ZnGeO2 (Pnma)

ZnGeO2 was derived from SnGeO2 (Pmn21; itself made from SnO by substitution) by replacing Sn by Zn.

VASP relaxed the cell in rev-vdW-DF2, with PBE PAW potentials (O, Zn, Ge_d), a 520 eV cutoff, Gaussian smearing of 0.02 eV. That geometry also served for the hybrid HSE06@PBE (GPAW) and r2SCAN+rVV10 (VASP).

Computing times, on virtual CPUs of a shared Intel Xeon server
Method | k-points | One run
rev-vdW-DF2 (VASP) | 5×5×2 | not given
r2SCAN+rVV10 (VASP) | 5×5×2 | not given
HSE06@PBE (GPAW) | 3×3×1 | 2.1 min on 4 CPUs
One run is the wall time to compute the 16-atom cell from scratch, at fixed geometry with those k-points, plus any analysis of its bands, orbitals and charges, which differs between methods.

A machine-learned potential finds that this structure, once disturbed, distorts and gains at least 308 meV per atom.

The crystal is orthorhombic (Pnma). Its primitive cell in fractional coordinates:
a, b, c = 4.065, 5.611, 11.216 Å; α, β, γ = 90°, 90°, 90°
O 0.5 0.8622 0.0334
O 0.5 0.8235 0.5589
O 0.5 0.3235 0.1703
O 0.5 0.3622 0.6958
O 0 0.1765 0.0589
O 0 0.1378 0.5334
O 0 0.6378 0.1958
O 0 0.6765 0.6703
Ge 0.5 0.2204 0.0038
Ge 0.5 0.7204 0.7254
Ge 0 0.7796 0.5038
Ge 0 0.2796 0.2254
Zn 0.5 0.1772 0.5386
Zn 0.5 0.6772 0.1907
Zn 0 0.8228 0.0386
Zn 0 0.3228 0.6907

Band gap (eV): rev-vdW-DF2 gives 1.02, HSE06@PBE gives 1.95, r2SCAN+rVV10 gives 1.32
Formation energy (eV/atom): rev-vdW-DF2 gives −1.169
Volume per atom (Å³): rev-vdW-DF2 gives 15.99

In rev-vdW-DF2 the gap is indirect; the valence edge is mainly O p and Ge s; the conduction edge is mainly Zn s and O p. Local-orbital LDA in the program CP2K disagrees on the volume per atom, giving 14.53 Å³.